Relaxed structures: Cs3CdH5

In Cs3CdH5, one Cs atom in 24 (8-fold site) was replaced by K or Ba. All runs used one cell of 72 atoms, in which the atoms and the lattice relaxed.

Cs3CdH5 (I4/mcm), relaxed in r2SCAN (our DFT code):
{"group": "I4/mcm", "cell": {"a": 8.377, "c": 12.699}, "sites": [["Cd", "4b", 0, 0.5, 0.25], ["Cs", "4a", 0, 0, 0.25], ["Cs", "8h", 0.1797, 0.3203, 0], ["H", "4c", 0, 0, 0], ["H", "16l", 0.1243, 0.3757, 0.3364]]}

Cs3CdH5 (I4/mcm), relaxed in r2SCAN+rVV10+SOC (our DFT code):
{"group": "I4/mcm", "cell": {"a": 8.238, "c": 12.585}, "sites": [["Cd", "4b", 0, 0.5, 0.25], ["Cs", "4a", 0, 0, 0.25], ["Cs", "8h", 0.1788, 0.3212, 0], ["H", "4c", 0, 0, 0], ["H", "16l", 0.1264, 0.3736, 0.3366]]}

Cs3CdH5 (I4/mcm), relaxed in LC-ωPBE (VASP):
{"group": "I4/mcm", "cell": {"a": 8.222, "c": 12.818}, "sites": [["Cd", "4b", 0, 0.5, 0.25], ["Cs", "4a", 0, 0, 0.25], ["Cs", "8h", 0.1789, 0.3211, 0], ["H", "4c", 0, 0, 0], ["H", "16l", 0.1261, 0.3739, 0.3358]]}

K substituting for Cs (8-fold site) in Cs3CdH5 (I4/mcm), 1 in 24, relaxed in r2SCAN (our DFT code):
{"group": "Imm2", "cell": {"a": 11.805, "b": 25.319, "c": 11.805}, "sites": [["Cd", "4d", 0, 0.1224, 0.5068], ["Cd", "4d", 0, 0.1242, 0.9959], ["Cd", "4d", 0, 0.3749, 0.0005], ["Cd", "4d", 0, 0.3752, 0.4981], ["Cs", "2a", 0, 0, 0.3228], ["Cs", "2b", 0, 0.5, 0.3175], ["Cs", "2b", 0, 0.5, 0.6795], ["Cs", "4c", 0.1789, 0, 0.9991], ["Cs", "4c", 0.1804, 0.5, 0.0012], ["Cs", "4d", 0, 0.2487, 0.1792], ["Cs", "4d", 0, 0.2508, 0.8198], ["Cs", "8e", 0.1788, 0.2494, 0.4993], ["Cs", "8e", 0.248, 0.1249, 0.7495], ["Cs", "8e", 0.2499, 0.1243, 0.2493], ["H", "4c", 0.2354, 0, 0.7468], ["H", "4c", 0.2499, 0, 0.2511], ["H", "4d", 0, 0.0802, 0.8714], ["H", "4d", 0, 0.0814, 0.1216], ["H", "4d", 0, 0.1627, 0.3769], ["H", "4d", 0, 0.1696, 0.6246], ["H", "4d", 0, 0.3312, 0.3747], ["H", "4d", 0, 0.3326, 0.6239], ["H", "4d", 0, 0.4176, 0.8748], ["H", "4d", 0, 0.4187, 0.1244], ["H", "8e", 0.1238, 0.079, 0.5119], ["H", "8e", 0.1243, 0.4188, 0.4972], ["H", "8e", 0.1247, 0.1676, 0.9961], ["H", "8e", 0.1247, 0.3317, 0.001], ["H", "8e", 0.2496, 0.2489, 0.2492], ["K", "2a", 0, 0, 0.6851]]}

K substituting for Cs (8-fold site) in Cs3CdH5 (I4/mcm), 1 in 24, relaxed in PBEsol (our DFT code):
{"group": "Imm2", "cell": {"a": 11.58, "b": 24.908, "c": 11.576}, "sites": [["Cd", "4d", 0, 0.1226, 0.5061], ["Cd", "4d", 0, 0.1243, 0.9965], ["Cd", "4d", 0, 0.3749, 0.0004], ["Cd", "4d", 0, 0.3753, 0.4982], ["Cs", "2a", 0, 0, 0.3227], ["Cs", "2b", 0, 0.5, 0.3176], ["Cs", "2b", 0, 0.5, 0.6792], ["Cs", "4c", 0.1787, 0, 0.9995], ["Cs", "4c", 0.18, 0.5, 0.0008], ["Cs", "4d", 0, 0.2489, 0.179], ["Cs", "4d", 0, 0.2507, 0.8202], ["Cs", "8e", 0.1785, 0.2495, 0.4994], ["Cs", "8e", 0.2482, 0.1249, 0.7495], ["Cs", "8e", 0.25, 0.1245, 0.2494], ["H", "4c", 0.236, 0, 0.7467], ["H", "4c", 0.25, 0, 0.2511], ["H", "4d", 0, 0.0797, 0.8707], ["H", "4d", 0, 0.0809, 0.1236], ["H", "4d", 0, 0.1639, 0.3754], ["H", "4d", 0, 0.1701, 0.6262], ["H", "4d", 0, 0.3307, 0.3733], ["H", "4d", 0, 0.3321, 0.6254], ["H", "4d", 0, 0.4181, 0.8733], ["H", "4d", 0, 0.4192, 0.1258], ["H", "8e", 0.1256, 0.0788, 0.5104], ["H", "8e", 0.1257, 0.4194, 0.4972], ["H", "8e", 0.1261, 0.3311, 0.001], ["H", "8e", 0.1261, 0.1683, 0.9966], ["H", "8e", 0.2497, 0.249, 0.2494], ["K", "2a", 0, 0, 0.6849]]}

K substituting for Cs (8-fold site) in Cs3CdH5 (I4/mcm), 1 in 24, relaxed in r2SCAN+rVV10+SOC (our DFT code):
{"group": "Imm2", "cell": {"a": 11.618, "b": 25.087, "c": 11.611}, "sites": [["Cd", "4d", 0, 0.1221, 0.5069], ["Cd", "4d", 0, 0.1241, 0.9956], ["Cd", "4d", 0, 0.3747, 0.0004], ["Cd", "4d", 0, 0.3751, 0.4983], ["Cs", "2a", 0, 0, 0.3231], ["Cs", "2b", 0, 0.5, 0.3181], ["Cs", "2b", 0, 0.5, 0.6787], ["Cs", "4c", 0.1785, 0, 0.9994], ["Cs", "4c", 0.1788, 0.5, 0.001], ["Cs", "4d", 0, 0.2484, 0.1784], ["Cs", "4d", 0, 0.2507, 0.8205], ["Cs", "8e", 0.1778, 0.2494, 0.4992], ["Cs", "8e", 0.249, 0.125, 0.7497], ["Cs", "8e", 0.2497, 0.1243, 0.2496], ["H", "4c", 0.236, 0, 0.7466], ["H", "4c", 0.2498, 0.5, 0.7512], ["H", "4d", 0, 0.0799, 0.8691], ["H", "4d", 0, 0.0813, 0.1236], ["H", "4d", 0, 0.1626, 0.3749], ["H", "4d", 0, 0.1696, 0.6266], ["H", "4d", 0, 0.3312, 0.3725], ["H", "4d", 0, 0.3323, 0.6258], ["H", "4d", 0, 0.4175, 0.8727], ["H", "4d", 0, 0.4186, 0.1265], ["H", "8e", 0.1257, 0.0785, 0.5119], ["H", "8e", 0.1263, 0.4188, 0.4975], ["H", "8e", 0.1268, 0.1676, 0.996], ["H", "8e", 0.1268, 0.3314, 0.001], ["H", "8e", 0.2496, 0.2489, 0.2491], ["K", "2a", 0, 0, 0.6843]]}

K substituting for Cs (8-fold site) in Cs3CdH5 (I4/mcm), 1 in 24, relaxed in HSE06 (our DFT code):
{"group": "Imm2", "cell": {"a": 11.897, "b": 25.432, "c": 11.902}, "sites": [["Cd", "4d", 0, 0.1247, 0.9981], ["Cd", "4d", 0, 0.1249, 0.5005], ["Cd", "4d", 0, 0.3756, 0.4962], ["Cd", "4d", 0, 0.3773, 0.0064], ["Cs", "2a", 0, 0, 0.181], ["Cs", "2a", 0, 0, 0.8168], ["Cs", "2b", 0, 0.5, 0.8221], ["Cs", "4c", 0.1797, 0.5, 0.499], ["Cs", "4c", 0.1825, 0, 0.5015], ["Cs", "4d", 0, 0.2491, 0.3186], ["Cs", "4d", 0, 0.2509, 0.6804], ["Cs", "8e", 0.1803, 0.2505, 0.9993], ["Cs", "8e", 0.2468, 0.3753, 0.2493], ["Cs", "8e", 0.25, 0.1244, 0.2491], ["H", "4c", 0.2352, 0.5, 0.2473], ["H", "4c", 0.2495, 0.5, 0.7511], ["H", "4d", 0, 0.0807, 0.6236], ["H", "4d", 0, 0.082, 0.3754], ["H", "4d", 0, 0.1675, 0.1233], ["H", "4d", 0, 0.1693, 0.8758], ["H", "4d", 0, 0.3298, 0.1237], ["H", "4d", 0, 0.3368, 0.8771], ["H", "4d", 0, 0.4189, 0.6209], ["H", "4d", 0, 0.4199, 0.3724], ["H", "8e", 0.1234, 0.4209, 0.0117], ["H", "8e", 0.1236, 0.0809, 0.9969], ["H", "8e", 0.124, 0.1685, 0.5011], ["H", "8e", 0.124, 0.332, 0.4961], ["H", "8e", 0.2496, 0.2512, 0.7492], ["K", "2b", 0, 0.5, 0.1873]]}

K substituting for Cs (8-fold site) in Cs3CdH5 (I4/mcm), 1 in 24, relaxed in LC-ωPBE (VASP):
{"group": "Imm2", "cell": {"a": 11.591, "b": 25.553, "c": 11.593}, "sites": [["Cd", "4d", 0, 0.1248, 0.9984], ["Cd", "4d", 0, 0.1251, 0.5004], ["Cd", "4d", 0, 0.3758, 0.4962], ["Cd", "4d", 0, 0.3775, 0.0061], ["Cs", "2a", 0, 0, 0.1786], ["Cs", "2a", 0, 0, 0.8184], ["Cs", "2b", 0, 0.5, 0.8232], ["Cs", "4c", 0.1781, 0.5, 0.4994], ["Cs", "4c", 0.1792, 0, 0.5011], ["Cs", "4d", 0, 0.2494, 0.3206], ["Cs", "4d", 0, 0.2513, 0.6783], ["Cs", "8e", 0.178, 0.2506, 0.9993], ["Cs", "8e", 0.2486, 0.3751, 0.2497], ["Cs", "8e", 0.2498, 0.3757, 0.7496], ["H", "4c", 0.2362, 0.5, 0.2471], ["H", "4c", 0.2499, 0, 0.251], ["H", "4d", 0, 0.0817, 0.6263], ["H", "4d", 0, 0.0827, 0.3731], ["H", "4d", 0, 0.1673, 0.1257], ["H", "4d", 0, 0.1684, 0.8729], ["H", "4d", 0, 0.3308, 0.1261], ["H", "4d", 0, 0.3373, 0.8745], ["H", "4d", 0, 0.4184, 0.6235], ["H", "4d", 0, 0.4193, 0.3698], ["H", "8e", 0.1258, 0.4206, 0.0107], ["H", "8e", 0.1261, 0.0816, 0.9976], ["H", "8e", 0.1265, 0.3327, 0.4966], ["H", "8e", 0.1265, 0.1681, 0.5009], ["H", "8e", 0.2496, 0.2511, 0.7493], ["K", "2b", 0, 0.5, 0.1848]]}

Ba substituting for Cs (8-fold site) in Cs3CdH5 (I4/mcm), 1 in 24, relaxed in r2SCAN (our DFT code):
{"group": "Imm2", "cell": {"a": 11.839, "b": 25.216, "c": 11.844}, "sites": [["Ba", "2b", 0, 0.5, 0.1859], ["Cd", "4d", 0, 0.125, 0.5001], ["Cd", "4d", 0, 0.1254, 0.9957], ["Cd", "4d", 0, 0.3778, 0.4898], ["Cd", "4d", 0, 0.3799, 0.019], ["Cs", "2a", 0, 0, 0.1785], ["Cs", "2a", 0, 0, 0.816], ["Cs", "2b", 0, 0.5, 0.8203], ["Cs", "4c", 0.179, 0, 0.5008], ["Cs", "4c", 0.1819, 0.5, 0.5032], ["Cs", "4d", 0, 0.2492, 0.3172], ["Cs", "4d", 0, 0.2539, 0.6763], ["Cs", "8e", 0.1798, 0.2509, 0.9971], ["Cs", "8e", 0.2464, 0.1266, 0.7504], ["Cs", "8e", 0.2476, 0.1238, 0.2437], ["H", "4c", 0.2237, 0.5, 0.2473], ["H", "4c", 0.2484, 0, 0.2531], ["H", "4d", 0, 0.0807, 0.6235], ["H", "4d", 0, 0.0825, 0.3741], ["H", "4d", 0, 0.1662, 0.1239], ["H", "4d", 0, 0.1717, 0.8759], ["H", "4d", 0, 0.3238, 0.1171], ["H", "4d", 0, 0.3496, 0.8775], ["H", "4d", 0, 0.4193, 0.6178], ["H", "4d", 0, 0.4253, 0.3691], ["H", "8e", 0.1169, 0.4275, 0.0404], ["H", "8e", 0.1238, 0.0815, 0.9922], ["H", "8e", 0.125, 0.3347, 0.4875], ["H", "8e", 0.1252, 0.1679, 0.5011], ["H", "8e", 0.2479, 0.2525, 0.7468]]}

Ba substituting for Cs (8-fold site) in Cs3CdH5 (I4/mcm), 1 in 24, relaxed in PBEsol (our DFT code):
{"group": "Imm2", "cell": {"a": 11.604, "b": 24.806, "c": 11.613}, "sites": [["Ba", "2b", 0, 0.5, 0.1855], ["Cd", "4d", 0, 0.1251, 0.4998], ["Cd", "4d", 0, 0.1254, 0.9956], ["Cd", "4d", 0, 0.3775, 0.4907], ["Cd", "4d", 0, 0.3801, 0.0184], ["Cs", "2a", 0, 0, 0.1779], ["Cs", "2a", 0, 0, 0.8159], ["Cs", "2b", 0, 0.5, 0.821], ["Cs", "4c", 0.1785, 0, 0.5002], ["Cs", "4c", 0.1815, 0.5, 0.503], ["Cs", "4d", 0, 0.2492, 0.3177], ["Cs", "4d", 0, 0.2536, 0.6761], ["Cs", "8e", 0.1795, 0.251, 0.9972], ["Cs", "8e", 0.2459, 0.1267, 0.7507], ["Cs", "8e", 0.2469, 0.124, 0.2426], ["H", "4c", 0.2246, 0.5, 0.2468], ["H", "4c", 0.2487, 0, 0.2529], ["H", "4d", 0, 0.08, 0.6243], ["H", "4d", 0, 0.0823, 0.3718], ["H", "4d", 0, 0.1668, 0.1253], ["H", "4d", 0, 0.1724, 0.8744], ["H", "4d", 0, 0.3238, 0.1187], ["H", "4d", 0, 0.3496, 0.8752], ["H", "4d", 0, 0.4196, 0.62], ["H", "4d", 0, 0.4256, 0.3687], ["H", "8e", 0.1177, 0.4285, 0.0418], ["H", "8e", 0.1254, 0.0811, 0.992], ["H", "8e", 0.1266, 0.3339, 0.4879], ["H", "8e", 0.1266, 0.1687, 0.5012], ["H", "8e", 0.2481, 0.2523, 0.7469]]}

Ba substituting for Cs (8-fold site) in Cs3CdH5 (I4/mcm), 1 in 24, relaxed in r2SCAN+rVV10+SOC (our DFT code):
{"group": "Imm2", "cell": {"a": 11.648, "b": 24.995, "c": 11.642}, "sites": [["Ba", "2b", 0, 0.5, 0.3155], ["Cd", "4d", 0, 0.1253, 0.9999], ["Cd", "4d", 0, 0.1254, 0.5038], ["Cd", "4d", 0, 0.3778, 0.0095], ["Cd", "4d", 0, 0.3795, 0.4831], ["Cs", "2a", 0, 0, 0.3224], ["Cs", "2a", 0, 0, 0.6835], ["Cs", "2b", 0, 0.5, 0.6793], ["Cs", "4c", 0.1769, 0, 0.9996], ["Cs", "4c", 0.182, 0.5, 0.9961], ["Cs", "4d", 0, 0.2492, 0.1814], ["Cs", "4d", 0, 0.2542, 0.8237], ["Cs", "8e", 0.1789, 0.2507, 0.5027], ["Cs", "8e", 0.2458, 0.1268, 0.7497], ["Cs", "8e", 0.2482, 0.1238, 0.2547], ["H", "4c", 0.225, 0.5, 0.2533], ["H", "4c", 0.2483, 0, 0.2464], ["H", "4d", 0, 0.081, 0.8741], ["H", "4d", 0, 0.0825, 0.1278], ["H", "4d", 0, 0.1666, 0.374], ["H", "4d", 0, 0.1715, 0.6264], ["H", "4d", 0, 0.3247, 0.3798], ["H", "4d", 0, 0.3474, 0.625], ["H", "4d", 0, 0.4194, 0.8794], ["H", "4d", 0, 0.4253, 0.1324], ["H", "8e", 0.1187, 0.4276, 0.4642], ["H", "8e", 0.1257, 0.0814, 0.5072], ["H", "8e", 0.127, 0.3346, 0.0114], ["H", "8e", 0.1273, 0.1682, 0.9991], ["H", "8e", 0.2484, 0.2522, 0.753]]}

Ba substituting for Cs (8-fold site) in Cs3CdH5 (I4/mcm), 1 in 24, relaxed in HSE06 (our DFT code):
{"group": "Imm2", "cell": {"a": 11.923, "b": 25.314, "c": 11.96}, "sites": [["Ba", "2b", 0, 0.5, 0.1865], ["Cd", "4d", 0, 0.1249, 0.5007], ["Cd", "4d", 0, 0.1253, 0.9958], ["Cd", "4d", 0, 0.3776, 0.4892], ["Cd", "4d", 0, 0.3804, 0.0199], ["Cs", "2a", 0, 0, 0.1806], ["Cs", "2a", 0, 0, 0.8157], ["Cs", "2b", 0, 0.5, 0.8178], ["Cs", "4c", 0.1813, 0, 0.5008], ["Cs", "4c", 0.1821, 0.5, 0.5019], ["Cs", "4d", 0, 0.2489, 0.3155], ["Cs", "4d", 0, 0.2533, 0.6772], ["Cs", "8e", 0.1812, 0.2511, 0.9969], ["Cs", "8e", 0.247, 0.1264, 0.7504], ["Cs", "8e", 0.2471, 0.1239, 0.2414], ["H", "4c", 0.2224, 0.5, 0.2477], ["H", "4c", 0.249, 0, 0.2523], ["H", "4d", 0, 0.0802, 0.6233], ["H", "4d", 0, 0.0821, 0.3754], ["H", "4d", 0, 0.1656, 0.1242], ["H", "4d", 0, 0.1725, 0.8779], ["H", "4d", 0, 0.323, 0.115], ["H", "4d", 0, 0.3518, 0.8777], ["H", "4d", 0, 0.4193, 0.6163], ["H", "4d", 0, 0.4253, 0.3694], ["H", "8e", 0.1163, 0.4279, 0.0454], ["H", "8e", 0.1232, 0.0811, 0.9913], ["H", "8e", 0.1244, 0.3342, 0.486], ["H", "8e", 0.1244, 0.1682, 0.5017], ["H", "8e", 0.2475, 0.2528, 0.7467]]}
